Relaxed structures: MoSSe

In MoSSe, every Mo atom was replaced by Nb, Sn or Re. Each began in the structure of MoSSe, and the atoms and the lattice relaxed within its symmetry.

SnSSe (P3m1), unstable to distortion according to a learned potential, relaxed in PBE+D3(BJ):
{"group": "P3m1", "cell": {"a": 3.73, "c": 22.721}, "sites": [["S", "1b", "1/3", "2/3", 0.1946], ["S", "1c", "2/3", "1/3", 0.3029], ["S", "1c", "2/3", "1/3", 0.8071], ["S", "1c", "2/3", "1/3", 0.9502], ["Se", "1b", "1/3", "2/3", 0.0473], ["Se", "1b", "1/3", "2/3", 0.546], ["Se", "1b", "1/3", "2/3", 0.7006], ["Se", "1c", "2/3", "1/3", 0.4514], ["Sn", "1b", "1/3", "2/3", 0.3712], ["Sn", "1b", "1/3", "2/3", 0.8778], ["Sn", "1c", "2/3", "1/3", 0.1253], ["Sn", "1c", "2/3", "1/3", 0.6255]]}

NbSSe (P3m1), held on the lattice of MoSSe, relaxed in PBE+D3(BJ):
{"group": "P3m1", "cell": {"a": 3.211, "c": 24.829}, "sites": [["Nb", "1b", "1/3", "2/3", 0.3663], ["Nb", "1b", "1/3", "2/3", 0.8776], ["Nb", "1c", "2/3", "1/3", 0.129], ["Nb", "1c", "2/3", "1/3", 0.6272], ["S", "1b", "1/3", "2/3", 0.1925], ["S", "1c", "2/3", "1/3", 0.3028], ["S", "1c", "2/3", "1/3", 0.8132], ["S", "1c", "2/3", "1/3", 0.942], ["Se", "1b", "1/3", "2/3", 0.0571], ["Se", "1b", "1/3", "2/3", 0.5558], ["Se", "1b", "1/3", "2/3", 0.6985], ["Se", "1c", "2/3", "1/3", 0.4381]]}
